Crystal record: Mg3CdHg2Te6 (Pm)

This crystal was modelled from Mg3CdZn2O6 (Pm; itself made from ZnO by substitution) by replacing O by Te, then replacing Zn by Hg.

How was it computed?
The geometry is from PBE (VASP, 500 eV cutoff) under symmetry constraints. Single-point runs followed with the hybrid HSE06@PBE (GPAW). Values from the machine-learned potential SevenNet-l3i5 follow a separate relaxation.

Computing times, on virtual CPUs of a shared server
Method | k-points | One run
PBE (VASP) | 4×7×3 | not given
r2SCAN (GPAW) | 4×7×3 | 22 min on 8 CPUs
HSE06@PBE (GPAW) | 2×4×2 | 6.8 min on 4 CPUs
SevenNet-l3i5 | n/a | under 1 s on 1 CPU
One run is the wall time to compute the 12-atom cell from scratch, at fixed geometry with those k-points, plus any analysis of its bands, orbitals and charges, which differs between methods.

Spin-orbit coupling is left out of the properties listed below, though the crystal holds Hg and Te.

Where are the atoms?
The crystal is monoclinic (Pm). Its primitive cell in fractional coordinates:
a, b, c = 8.063, 4.661, 11.349 Å; α, β, γ = 90°, 90.04°, 90°
Te 0.6668 0 0.0832
Te 0.3372 0 0.4144
Te 0.9994 0 0.7532
Te 0.1664 0.5 0.0779
Te 0.8294 0.5 0.4124
Te 0.5003 0.5 0.7551
Mg 0.9988 0 0.0021
Mg 0.6677 0 0.3325
Mg 0.5012 0.5 0.0038
Hg 0.3336 0 0.6678
Hg 0.8328 0.5 0.666
Cd 0.1662 0.5 0.3316

What is known of its stability?
At 0 K, SevenNet-l3i5 finds no imaginary vibration in a supercell of 48 atoms.

What does the calculation predict?
Method | Band gap (eV) | Formation energy (eV/atom) | Volume per atom (Å³) | Bulk modulus (GPa)
PBE | 0.42 | −0.562 | 35.54 | n/a
HSE06@PBE | 1.10 | n/a | n/a | n/a
SevenNet-l3i5 | n/a | −0.571 | 35.84 | 32

In PBE the gap is direct; the valence edge is mainly Te p; the conduction edge is mainly Hg s and Te s. In GPAW, PBE gives a band gap of 0.50 eV.